Orthorhombic Ti3NiSi8 from first principles

Ti3NiSi8 was modelled from Co3NiSi8 (Cmmm; itself made from CoSi2 by substitution) by replacing Co by Ti.

PBEsol: plane-wave DFT (VASP), gave the structure
PET-OMat-S: machine-learned potential, relaxed for itself
r2SCAN: meta-GGA DFT (VASP), at the PBEsol geometry

Computing times, on virtual CPUs of a shared server
Method | k-points | One run
PBEsol (VASP) | 6×6×9 | 5 min on 2 CPUs
r2SCAN (VASP) | 6×6×9 | 6.3 min on 6 CPUs
PET-OMat-S | n/a | under 1 s on 1 CPU
One run is the wall time to compute the 12-atom cell from scratch, at fixed geometry with those k-points, plus any analysis of its bands, orbitals and charges, which differs between methods.

The cell's proportions changed by 56% as it relaxed. The density of states is a broadened average over interpolated bands, and can be 20% or more from the value at the Fermi level itself. The properties listed below are for a state with no moment on Ni.

The crystal is orthorhombic (Cmmm). Its primitive cell in fractional coordinates:
a, b, c = 8.303, 8.303, 3.536 Å; α, β, γ = 90°, 90°, 131.19°
Si 0.6228 0.8705 0.5
Si 0.8705 0.6228 0.5
Si 0.1226 0.8774 0
Si 0.3862 0.6138 0
Si 0.6138 0.3862 0
Si 0.8774 0.1226 0
Si 0.1295 0.3772 0.5
Si 0.3772 0.1295 0.5
Ti 0 0.5 0
Ti 0 0 0.5
Ti 0.5 0 0
Ni 0.5 0.5 0.5

Property | PBEsol | PET-OMat-S | r2SCAN
Formation energy (eV/atom) | −0.339 | −0.263 | n/a
Volume per atom (Å³) | 15.28 | 15.72 | n/a
Bulk modulus (GPa) | n/a | 120 | n/a
Density of states within 0.4 eV of E_F (states/eV per atom) | 0.47 | n/a | 0.41

It has no band gap in PBEsol, and the states at the Fermi level are mainly Ti d.

At 0 K, PET-OMat-S finds no imaginary vibration in a supercell of 24 atoms.